Trigonal Mg2Mn2SeTe3 from first principles

Mg2Mn2SeTe3 was modelled from Cd2Mn2SeTe3 (P3m1; itself made from MnTe by substitution) by replacing Cd by Mg.

How was it computed?
The geometry is from PBE (VASP, 500 eV cutoff) under symmetry constraints. Values from the machine-learned potential SevenNet-l3i5 follow a separate relaxation.

Computing times, on virtual CPUs of a shared server
Method | k-points | One run
PBE (VASP) | 10×10×3 | 4.5 min on 2 CPUs
SevenNet-l3i5 | n/a | under 1 s on 1 CPU
One run is the wall time to compute the 8-atom cell from scratch, at fixed geometry with those k-points, plus any analysis of its bands, orbitals and charges, which differs between methods.

The formation energy's elemental references include antiferromagnetic fcc Mn. Bulk Mg2Mn2SeTe3 was computed with parallel spins. At its relaxed geometry under PBE, one antiparallel start ends about 40 meV per magnetic atom lower, so the moment, gap and stability given are not the ground state's.

What does the calculation predict?
Formation energy (eV/atom): PBE gives −0.511, SevenNet-l3i5 gives −0.504
Spin moment per atom (μB): PBE gives 1.24
Volume per atom (Å³): PBE gives 24.45, SevenNet-l3i5 gives 24.77

It has no band gap in PBE.

What is known of its stability?
At 0 K, SevenNet-l3i5 finds it unstable against strain.

Where are the atoms?
The crystal is trigonal (P3m1). Its primitive cell in extended XYZ format, in Å:
8
Lattice="4.1052 0 0 -2.0526 3.5552 0 0 0 13.3995" pbc="T T T"
Mn 0 2.37 3.472
Mn 0 2.37 9.997
Se 0 0 5.003
Mg 0 2.37 0.038
Mg 0 2.37 6.561
Te 2.053 1.185 1.809
Te 2.053 1.185 8.343
Te 0 0 11.676